Hexagonal Fe3PbTe2 from first principles

This crystal was derived from Fe3GeTe2 (P63/mmc) by replacing Ge by Pb.

How was it computed?
The geometry is from rVV10 (our DFT code, 420 eV cutoff) under symmetry constraints. Single-point runs followed with the hybrid HSE06 (our DFT code). Values from r2SCAN+rVV10 (our DFT code) follow a separate relaxation.

Computing times, on virtual CPUs of a shared AMD EPYC server
Method | k-points | One run
rVV10 (our DFT code) | 9×9×2 | 61 s on 2 CPUs
r2SCAN+rVV10 (our DFT code) | 9×9×2 | 36 s on 2 CPUs
HSE06 (our DFT code) | 9×9×2 | 69 s on 16 CPUs
HSE03 (our DFT code) | 5×5×1 | 75 s on 4 CPUs
PBEsol+DMFT (w2dynamics) | 10×10×2 | not given
One run is the wall time to compute the 12-atom cell from scratch, at fixed geometry with those k-points, plus any analysis of its bands, orbitals and charges, which differs between methods. DMFT's k-points and times are for primitive cells, which can have fewer atoms, and one run covers its bands and all the iterations of its loop.

HSE06 tends to make a metal's bands too wide and its moments too large, so a GGA is often nearer to measurement. Bulk Fe3PbTe2 was computed with parallel spins. At its relaxed geometry under rVV10, the lower of two antiparallel starts ends within 15 meV per magnetic atom, so the true order is left open. The geometry comes from the rVV10 functional, which tends to make lattice constants too large, by up to about 3%.

Where are the atoms?
Hexagonal, P63/mmc (No. 194), with a = 4.382 Å, c = 16.187 Å
Fe 2c (1/3, 2/3, 1/4), 4e (0, 0, 0.1711)
Pb 2d (2/3, 1/3, 1/4)
Te 4f (1/3, 2/3, 0.0895)

What does the calculation predict?
Property | rVV10 | HSE06 | r2SCAN+rVV10
Formation energy (eV/atom) | 0.260 | n/a | 0.189
Spin moment per atom (μB) | 1.14 | 1.49 | 1.37
Volume per atom (Å³) | 22.44 | n/a | 22.57
Bulk modulus (GPa) | 45 | n/a | n/a

It has no band gap in rVV10, and the states at the Fermi level are mainly Fe d. It has none in HSE06 either. Local-orbital LDA in the program CP2K has no result, as it didn't converge within the allowed steps. OFR2 in the program VASP has no result, as it failed a test of convergence. Dynamical mean-field theory (PBEsol+DMFT in w2dynamics; U = 6.6 eV and J = 0.82 eV on Fe d; a static U of 2 eV on Te p) describes the paramagnet at 600 K. Such results depend on U and J, and some true Mott insulators stay metals. The paramagnet is a metal whose carriers scatter strongly off the large moments of Fe, so no mass enhancement is given. It has unscreened d moments of up to 2.5 μB.

What is known of its stability?
At 0 K, rVV10 finds no imaginary vibration at the zone centre, though r2SCAN+rVV10 finds it unstable, with imaginary vibration at the zone centre (down to 46i cm⁻¹). In rVV10 it is unstable against its elements.